Relaxed structures: Pb4SnSe5

Films of Pb4SnSe5 with (100) faces were cut to different thicknesses. Each has the bulk's composition, and bare surfaces. Indices refer to the conventional cell of the ordered crystal (C2/m). On the cubic axes of the simpler crystal in which Sn and Pb aren't told apart, (100) is of the type {211}. The in-plane lattice was held at the bulk's, and all atoms relaxed.

Pb4SnSe5 (C2/m), relaxed in r2SCAN+rVV10:
{"group": "C2/m", "cell": {"a": 14.333, "b": 4.32, "c": 10.586, "beta": 119.5}, "sites": [["Pb", "4i", 0.1014, 0.5, 0.4007], ["Pb", "4i", 0.1989, 0, 0.8019], ["Se", "2c", 0, 0, 0.5], ["Se", "4i", 0.0966, 0.5, 0.9022], ["Se", "4i", 0.1981, 0, 0.295], ["Sn", "2a", 0, 0, 0]]}

The (100) surface of Pb4SnSe5 (C2/m), 6.2 Å film, relaxed in HSE06:
10
Lattice="10.6397 0 0 0 4.3418 0 0 0 17.9222" pbc="T T F"
Se 5.007 2.171 6.492
Pb 0.047 2.171 6.97
Pb 6.662 0 7.209
Se 1.624 0 7.991
Sn 3.547 2.171 8.961
Se 8.867 2.171 8.961
Se 5.47 0 9.932
Pb 0.432 0 10.713
Pb 7.047 2.171 10.952
Se 2.087 2.171 11.43

The (100) surface of Pb4SnSe5 (C2/m), 6.2 Å film, relaxed in PBEsol:
10
Lattice="10.515 0 0 0 4.2909 0 0 0 17.9222" pbc="T T F"
Se 4.982 2.145 6.547
Pb 0.041 2.145 6.939
Pb 6.642 0 7.316
Se 1.653 0 7.934
Sn 3.505 2.145 8.961
Se 8.763 2.145 8.961
Se 5.358 0 9.989
Pb 0.368 0 10.606
Pb 6.97 2.145 10.984
Se 2.029 2.145 11.375

The (100) surface of Pb4SnSe5 (C2/m), 6.2 Å film, relaxed in r2SCAN:
10
Lattice="10.6507 0 0 0 4.3456 0 0 0 17.9222" pbc="T T F"
Se 5.005 2.173 6.489
Pb 0.043 2.173 6.964
Pb 6.673 0 7.2
Se 1.628 0 7.997
Sn 3.551 2.173 8.961
Se 8.876 2.173 8.961
Se 5.473 0 9.926
Pb 0.428 0 10.722
Pb 7.058 2.173 10.959
Se 2.096 2.173 11.433

The (100) surface of Pb4SnSe5 (C2/m), 6.2 Å film, relaxed in r2SCAN+rVV10:
10
Lattice="10.5852 0 0 0 4.3205 0 0 0 17.9222" pbc="T T F"
Se 4.984 2.16 6.505
Pb 0.037 2.16 6.95
Pb 6.66 0 7.222
Se 1.623 0 7.988
Sn 3.529 2.16 8.961
Se 8.821 2.16 8.961
Se 5.435 0 9.934
Pb 0.398 0 10.7
Pb 7.021 2.16 10.972
Se 2.074 2.16 11.417

The (100) surface of Pb4SnSe5 (C2/m), 12.4 Å film, relaxed in r2SCAN+rVV10:
20
Lattice="10.5852 0 0 0 4.3205 0 0 0 24.118" pbc="T T F"
Se 5.138 2.16 6.48
Pb 10.55 2.16 6.722
Pb 6.733 0 7.451
Se 1.582 0 7.567
Sn 3.667 2.16 8.737
Se 8.849 2.16 9.001
Se 5.233 0 9.956
Pb 10.549 0 10.202
Se 1.865 2.16 11.499
Pb 7.123 2.16 11.485
Pb 3.464 0 12.633
Se 8.721 0 12.619
Pb 0.038 2.16 13.916
Se 5.353 2.16 14.162
Se 1.738 0 15.117
Sn 6.92 0 15.381
Se 9.005 2.16 16.551
Pb 3.853 2.16 16.667
Pb 0.036 0 17.396
Se 5.449 0 17.638

The (100) surface of Pb4SnSe5 (C2/m), 18.6 Å film, relaxed in HSE06:
30
Lattice="10.6397 0 0 0 4.3418 0 0 0 30.3138" pbc="T T F"
Se 5.169 2.171 6.469
Pb 0.079 2.171 6.672
Pb 6.768 0 7.44
Se 1.675 0 7.569
Sn 3.717 2.171 8.718
Se 8.963 2.171 8.864
Se 5.3 0 9.956
Pb 0.005 0 10.12
Pb 7.117 2.171 11.447
Se 1.787 2.171 11.5
Pb 3.511 0 12.644
Se 8.806 0 12.661
Pb 0.025 2.171 13.861
Se 5.403 2.171 13.879
Se 1.774 0 15.157
Sn 7.094 0 15.157
Se 8.785 2.171 16.435
Pb 3.523 2.171 16.453
Pb 0.038 0 17.67
Se 5.382 0 17.653
Se 1.761 2.171 18.814
Pb 7.071 2.171 18.867
Pb 3.544 0 20.194
Se 8.888 0 20.358
Se 5.225 2.171 21.45
Sn 10.471 2.171 21.595
Se 1.874 0 22.745
Pb 7.42 0 22.874
Pb 3.469 2.171 23.642
Se 9.019 2.171 23.845

The (100) surface of Pb4SnSe5 (C2/m), 18.6 Å film, relaxed in PBEsol:
30
Lattice="10.515 0 0 0 4.2909 0 0 0 30.3138" pbc="T T F"
Se 5.077 2.145 6.575
Pb 0.091 2.145 6.807
Pb 6.698 0 7.529
Se 1.72 0 7.708
Sn 3.628 2.145 8.843
Se 8.806 2.145 8.954
Se 5.245 0 10.066
Pb 10.511 0 10.218
Se 1.788 2.145 11.484
Pb 7.023 2.145 11.458
Pb 3.491 0 12.68
Se 8.706 0 12.709
Pb 0.019 2.145 13.877
Se 5.32 2.145 13.917
Se 1.753 0 15.157
Sn 7.011 0 15.157
Pb 3.488 2.145 16.437
Se 8.702 2.145 16.397
Pb 0.016 0 17.633
Se 5.316 0 17.605
Se 1.719 2.145 18.83
Pb 6.999 2.145 18.856
Pb 3.511 0 20.096
Se 8.777 0 20.247
Se 5.216 2.145 21.36
Sn 10.394 2.145 21.471
Se 1.787 0 22.605
Pb 7.323 0 22.784
Pb 3.416 2.145 23.507
Se 8.945 2.145 23.738

The (100) surface of Pb4SnSe5 (C2/m), 18.6 Å film, relaxed in r2SCAN:
30
Lattice="10.6507 0 0 0 4.3456 0 0 0 30.3138" pbc="T T F"
Se 5.177 2.173 6.456
Pb 0.062 2.173 6.667
Pb 6.792 0 7.42
Se 1.674 0 7.561
Sn 3.722 2.173 8.704
Se 8.965 2.173 8.875
Se 5.311 0 9.94
Pb 0.012 0 10.125
Pb 7.124 2.173 11.437
Se 1.792 2.173 11.498
Pb 3.521 0 12.641
Se 8.813 0 12.66
Pb 0.022 2.173 13.863
Se 5.408 2.173 13.882
Se 1.776 0 15.157
Sn 7.101 0 15.157
Se 8.795 2.173 16.432
Pb 3.53 2.173 16.451
Pb 0.031 0 17.673
Se 5.39 0 17.654
Se 1.76 2.173 18.816
Pb 7.079 2.173 18.877
Pb 3.54 0 20.189
Se 8.892 0 20.374
Se 5.238 2.173 21.439
Sn 10.481 2.173 21.61
Se 1.878 0 22.753
Pb 7.41 0 22.893
Pb 3.49 2.173 23.647
Se 9.026 2.173 23.857

The (100) surface of Pb4SnSe5 (C2/m), 18.6 Å film, relaxed in r2SCAN+rVV10:
30
Lattice="10.5852 0 0 0 4.3205 0 0 0 30.3138" pbc="T T F"
Se 5.129 2.16 6.508
Pb 0.047 2.16 6.725
Pb 6.758 0 7.458
Se 1.671 0 7.616
Sn 3.675 2.16 8.756
Se 8.886 2.16 8.928
Se 5.28 0 9.983
Pb 0.011 0 10.177
Pb 7.073 2.16 11.443
Se 1.789 2.16 11.501
Pb 3.512 0 12.657
Se 8.759 0 12.681
Pb 0.018 2.16 13.874
Se 5.366 2.16 13.9
Se 1.765 0 15.157
Sn 7.058 0 15.157
Pb 3.512 2.16 16.439
Se 8.749 2.16 16.413
Se 5.357 0 17.633
Pb 0.019 0 17.657
Se 1.741 2.16 18.813
Pb 7.043 2.16 18.871
Pb 3.519 0 20.137
Se 8.835 0 20.331
Se 5.229 2.16 21.386
Sn 10.441 2.16 21.558
Se 1.859 0 22.698
Pb 7.357 0 22.856
Pb 3.484 2.16 23.589
Se 8.987 2.16 23.806
